Relaxed structures: Sr6Ga5N

In Sr6Ga5N, one Ga atom in 10 (3-fold site) was replaced by Fe or In. All runs used one cell of 24 atoms, in which the atoms and the lattice relaxed.

Fe substituting for Ga (3-fold site) in Sr6Ga5N (R-3c), 1 in 10, spin-polarized, relaxed in r2SCAN:
{"group": "R3", "cell": {"a": 7.567, "c": 40.491}, "sites": [["Fe", "3a", 0, 0, 0.7], ["Ga", "3a", 0, 0, 0.1955], ["Ga", "3a", 0, 0, 0.3033], ["Ga", "3a", 0, 0, 0.806], ["Ga", "9b", 0.0003, 0.2065, 0.2493], ["Ga", "9b", 0.1291, 0.6673, 0.4176], ["N", "3a", 0, 0, 0.4998], ["N", "3a", 0, 0, 0.9995], ["Sr", "9b", 0.0128, 0.5686, 0.2025], ["Sr", "9b", 0.0136, 0.4423, 0.7016], ["Sr", "9b", 0.1092, 0.3473, 0.1307], ["Sr", "9b", 0.1129, 0.7681, 0.6302]]}

Fe substituting for Ga (3-fold site) in Sr6Ga5N (R-3c), 1 in 10, spin-polarized, relaxed in PBEsol:
{"group": "R3", "cell": {"a": 7.458, "c": 40.203}, "sites": [["Fe", "3a", 0, 0, 0.7008], ["Ga", "3a", 0, 0, 0.1951], ["Ga", "3a", 0, 0, 0.304], ["Ga", "3a", 0, 0, 0.806], ["Ga", "9b", 0.0009, 0.2095, 0.2495], ["Ga", "9b", 0.1269, 0.6671, 0.4166], ["N", "3a", 0, 0, 0.4995], ["N", "3a", 0, 0, 0.9995], ["Sr", "9b", 0.0118, 0.5678, 0.2024], ["Sr", "9b", 0.0129, 0.4364, 0.7017], ["Sr", "9b", 0.1095, 0.3459, 0.1307], ["Sr", "9b", 0.1104, 0.7665, 0.6308]]}

In substituting for Ga (3-fold site) in Sr6Ga5N (R-3c), 1 in 10, relaxed in r2SCAN:
{"group": "R3", "cell": {"a": 7.575, "c": 40.592}, "sites": [["Ga", "3a", 0, 0, 0.1953], ["Ga", "3a", 0, 0, 0.3042], ["Ga", "3a", 0, 0, 0.806], ["Ga", "9b", 0.0001, 0.2061, 0.2495], ["Ga", "9b", 0.0018, 0.7933, 0.752], ["In", "3a", 0, 0, 0.6931], ["N", "3a", 0, 0, 0.5003], ["N", "3a", 0, 0, 0.9997], ["Sr", "9b", 0.0131, 0.5683, 0.2025], ["Sr", "9b", 0.0134, 0.455, 0.7027], ["Sr", "9b", 0.1108, 0.3464, 0.1311], ["Sr", "9b", 0.1144, 0.765, 0.6295]]}

In substituting for Ga (3-fold site) in Sr6Ga5N (R-3c), 1 in 10, relaxed in PBEsol:
{"group": "R3", "cell": {"a": 7.493, "c": 40.198}, "sites": [["Ga", "3a", 0, 0, 0.1936], ["Ga", "3a", 0, 0, 0.6952], ["Ga", "3a", 0, 0, 0.8053], ["Ga", "9b", 0.1248, 0.6684, 0.9148], ["Ga", "9b", 0.1256, 0.4587, 0.4172], ["In", "3a", 0, 0, 0.3073], ["N", "3a", 0, 0, 0.0003], ["N", "3a", 0, 0, 0.4997], ["Sr", "9b", 0.0123, 0.4438, 0.2022], ["Sr", "9b", 0.0155, 0.5684, 0.7039], ["Sr", "9b", 0.1111, 0.7653, 0.1308], ["Sr", "9b", 0.121, 0.3461, 0.6306]]}
